Relaxed structures: BaAuSbTe3

Films of BaAuSbTe3 with (010) faces were cut to different thicknesses. Each has the bulk's composition, and bare surfaces. Indices refer to the conventional cell of the ordered crystal (P21/m). The in-plane lattice was held at the bulk's, and all atoms relaxed.

The (010) surface of BaAuSbTe3 (P21/m), 4.4 Å film, relaxed in r2SCAN:
12
Lattice="9.9389 -0.0366 0 -2.0004 9.0566 0 0 0 15.2248" pbc="T T F"
Te 2.811 8.1 5.815
Te 8.886 1.061 5.927
Te 6.911 4.62 6.674
Au 6.289 1.06 6.965
Ba 2.341 1.556 7.093
Sb -0.25 6.349 7.084
Sb 8.189 2.671 8.141
Ba 5.597 7.464 8.131
Au 1.649 7.96 8.259
Te 1.028 4.4 8.551
Te -0.947 7.959 9.298
Te 5.128 0.92 9.41

The (010) surface of BaAuSbTe3 (P21/m), 4.4 Å film, relaxed in PBEsol:
12
Lattice="9.7607 -0.0015 0 -1.9333 8.8661 0 0 0 15.2248" pbc="T T F"
Te 2.738 7.977 5.816
Te 8.777 0.974 5.949
Te 6.837 4.457 6.757
Au 6.168 1.119 6.93
Sb -0.366 6.319 7.006
Ba 2.371 1.543 7.116
Ba 5.456 7.322 8.109
Sb 8.193 2.545 8.219
Au 1.66 7.745 8.295
Te 0.99 4.408 8.467
Te -0.949 7.891 9.276
Te 5.09 0.888 9.408

The (010) surface of BaAuSbTe3 (P21/m), 4.4 Å film, relaxed in HSE06:
12
Lattice="9.9162 -0.0431 0 -2.0019 9.0409 0 0 0 15.2248" pbc="T T F"
Te 2.728 8.041 5.825
Te 8.846 1.084 5.961
Te 6.967 4.667 6.607
Au 6.205 1.07 6.887
Sb -0.197 6.306 7.089
Ba 2.332 1.518 7.152
Sb 8.111 2.692 8.136
Ba 5.582 7.479 8.073
Au 1.709 7.928 8.338
Te 0.947 4.331 8.618
Te -0.932 7.914 9.264
Te 5.186 0.957 9.4

The (010) surface of BaAuSbTe3 (P21/m), 6.7 Å film, relaxed in r2SCAN:
18
Lattice="9.9389 -0.0366 0 -2.0004 9.0566 0 0 0 17.4497" pbc="T T F"
Te 2.736 8.008 6.123
Te 7.247 4.769 6.445
Te 8.742 0.642 6.521
Ba 2.321 1.231 6.553
Sb -0.235 5.865 6.722
Au 6.132 1.068 7.235
Sb 8.176 2.465 8.725
Te 4.484 2.73 8.725
Te 1.215 4.19 8.725
Ba 5.466 6.913 8.725
Te -1.075 7.797 8.725
Au 2.248 7.856 8.725
Au 6.132 1.068 10.214
Sb -0.235 5.865 10.728
Te 8.742 0.642 10.929
Ba 2.321 1.231 10.896
Te 7.247 4.769 11.004
Te 2.736 8.008 11.327

The (010) surface of BaAuSbTe3 (P21/m), 6.7 Å film, relaxed in PBEsol:
18
Lattice="9.7607 -0.0015 0 -1.9333 8.8661 0 0 0 17.4497" pbc="T T F"
Te 2.674 7.863 6.144
Te 8.595 0.527 6.535
Ba 2.233 1.261 6.589
Te 7.188 4.617 6.551
Sb -0.123 5.812 6.767
Au 6.035 1.071 7.257
Sb 8.063 2.496 8.725
Te 4.411 2.749 8.725
Te 1.34 4.125 8.725
Ba 5.315 6.717 8.725
Te -1.132 7.707 8.725
Au 2.127 7.755 8.725
Au 6.035 1.071 10.193
Sb -0.123 5.812 10.683
Te 8.595 0.527 10.915
Ba 2.233 1.261 10.861
Te 7.188 4.617 10.899
Te 2.674 7.863 11.306

The (010) surface of BaAuSbTe3 (P21/m), 6.7 Å film, relaxed in HSE06:
18
Lattice="9.9162 -0.0431 0 -2.0019 9.0409 0 0 0 17.4497" pbc="T T F"
Te 2.706 7.96 6.122
Te 7.221 4.784 6.447
Te 8.734 0.685 6.553
Ba 2.344 1.221 6.56
Sb -0.239 5.849 6.744
Au 6.097 1.04 7.211
Sb 8.159 2.483 8.725
Te 4.503 2.718 8.725
Te 1.154 4.143 8.725
Ba 5.476 6.912 8.725
Te -1.067 7.776 8.725
Au 2.231 7.815 8.725
Au 6.097 1.04 10.238
Sb -0.239 5.849 10.705
Te 8.734 0.685 10.896
Ba 2.344 1.221 10.889
Te 7.221 4.784 11.003
Te 2.706 7.96 11.328

The (010) surface of BaAuSbTe3 (P21/m), 8.9 Å film, relaxed in r2SCAN:
24
Lattice="9.9389 -0.0366 0 -2.0004 9.0566 0 0 0 19.6745" pbc="T T F"
Te 8.578 0.904 6.137
Te 7.336 4.972 6.069
Te 2.768 7.926 6.095
Ba 2.244 1.181 6.759
Sb -0.106 6.176 6.888
Au 5.979 1.095 7.092
Sb 7.968 2.92 8.024
Ba 5.751 7.169 8.213
Te 0.902 4.038 8.39
Au 2.507 7.231 8.634
Te 4.657 2.761 8.716
Te -0.832 7.939 9.038
Te 8.77 1.081 10.637
Au 5.432 1.789 11.041
Te 3.281 6.259 10.958
Te 7.036 4.982 11.285
Ba 2.187 1.851 11.461
Sb -0.029 6.1 11.65
Au 1.96 7.924 12.582
Sb 8.045 2.844 12.787
Ba 5.695 7.839 12.916
Te -0.64 8.116 13.538
Te 5.171 1.094 13.58
Te 0.602 4.048 13.606

The (010) surface of BaAuSbTe3 (P21/m), 8.9 Å film, relaxed in PBEsol:
24
Lattice="9.7607 -0.0015 0 -1.9333 8.8661 0 0 0 19.6745" pbc="T T F"
Te 2.603 7.803 6.036
Te 8.41 0.942 6.209
Te 7.241 4.948 6.195
Ba 2.146 1.271 6.813
Sb 0.03 6.009 7.049
Au 5.821 1.075 7.083
Sb 7.781 2.918 8.175
Ba 5.628 7.129 8.242
Au 2.334 7.34 8.64
Te 0.831 3.878 8.738
Te 4.569 2.648 8.832
Te -0.757 7.879 9.088
Te 8.585 0.986 10.587
Te 3.258 6.217 10.843
Te 6.996 4.987 10.937
Au 5.493 1.525 11.034
Ba 2.2 1.736 11.433
Sb 0.046 5.947 11.499
Sb 7.797 2.855 12.626
Au 2.007 7.79 12.592
Ba 5.681 7.594 12.861
Te 0.586 3.917 13.479
Te -0.583 7.923 13.466
Te 5.225 1.062 13.638

The (010) surface of BaAuSbTe3 (P21/m), 8.9 Å film, relaxed in HSE06:
24
Lattice="9.9162 -0.0431 0 -2.0019 9.0409 0 0 0 19.6745" pbc="T T F"
Te 7.287 4.921 6.074
Te 2.673 7.912 6.106
Te 8.511 0.939 6.196
Ba 2.195 1.203 6.824
Sb -0.152 6.157 6.87
Au 5.886 1.085 7.095
Sb 7.915 2.941 8.075
Ba 5.686 7.136 8.146
Te 0.818 4.053 8.421
Au 2.437 7.185 8.638
Te 4.631 2.787 8.737
Te -0.893 7.885 9.013
Te 8.807 1.113 10.661
Te 3.283 6.211 10.938
Au 5.477 1.812 11.036
Te 7.096 4.945 11.253
Ba 2.228 1.861 11.529
Sb 0 6.057 11.599
Au 2.029 7.913 12.579
Sb 8.066 2.841 12.804
Ba 5.72 7.794 12.851
Te -0.597 8.059 13.479
Te 5.242 1.086 13.568
Te 0.627 4.077 13.6

The (010) surface of BaAuSbTe3 (P21/m), 11.1 Å film, relaxed in r2SCAN:
30
Lattice="9.9389 -0.0366 0 -2.0004 9.0566 0 0 0 21.8994" pbc="T T F"
Te 2.734 8.008 5.975
Te 8.723 0.793 6.386
Te 7.29 4.818 6.373
Ba 2.387 1.295 6.582
Sb -0.154 5.967 6.817
Au 6.112 1.054 7.104
Sb 7.965 2.67 8.451
Ba 5.718 7.143 8.505
Te 1.018 4.054 8.568
Au 2.456 8.007 8.624
Te 4.682 2.527 8.835
Te -0.796 7.908 8.852
Au 5.112 0.651 10.95
Te 8.474 0.804 10.95
Ba 1.982 1.609 10.95
Te 7.192 4.931 10.95
Sb -0.12 5.883 10.95
Te 3.121 6.868 10.95
Te -0.796 7.908 13.048
Te 4.682 2.527 13.064
Te 1.018 4.054 13.332
Au 2.456 8.007 13.275
Sb 7.965 2.67 13.448
Ba 5.718 7.143 13.394
Au 6.112 1.054 14.795
Sb -0.154 5.967 15.082
Ba 2.387 1.295 15.317
Te 8.723 0.793 15.514
Te 7.29 4.818 15.527
Te 2.734 8.008 15.924

The (010) surface of BaAuSbTe3 (P21/m), 11.1 Å film, relaxed in PBEsol:
30
Lattice="9.7607 -0.0015 0 -1.9333 8.8661 0 0 0 21.8994" pbc="T T F"
Te 2.623 7.791 6.035
Te 7.224 4.766 6.437
Te 8.577 0.78 6.466
Ba 2.323 1.33 6.635
Sb -0.005 5.857 6.919
Au 5.97 1.016 7.089
Sb 7.826 2.699 8.523
Ba 5.571 7.012 8.531
Au 2.315 7.976 8.695
Te 0.987 3.878 8.768
Te 4.635 2.523 8.851
Te -0.8 7.792 8.852
Au 5.368 0.684 10.95
Te 8.308 0.753 10.95
Ba 2.142 1.436 10.95
Te 7.034 4.835 10.95
Sb -0.073 5.768 10.95
Te 3.018 6.728 10.95
Te 4.635 2.523 13.048
Te -0.8 7.792 13.047
Te 0.987 3.878 13.132
Au 2.315 7.976 13.204
Sb 7.826 2.699 13.376
Ba 5.571 7.012 13.369
Au 5.97 1.016 14.81
Sb -0.005 5.857 14.981
Ba 2.323 1.33 15.264
Te 8.577 0.78 15.433
Te 7.224 4.766 15.463
Te 2.623 7.791 15.865
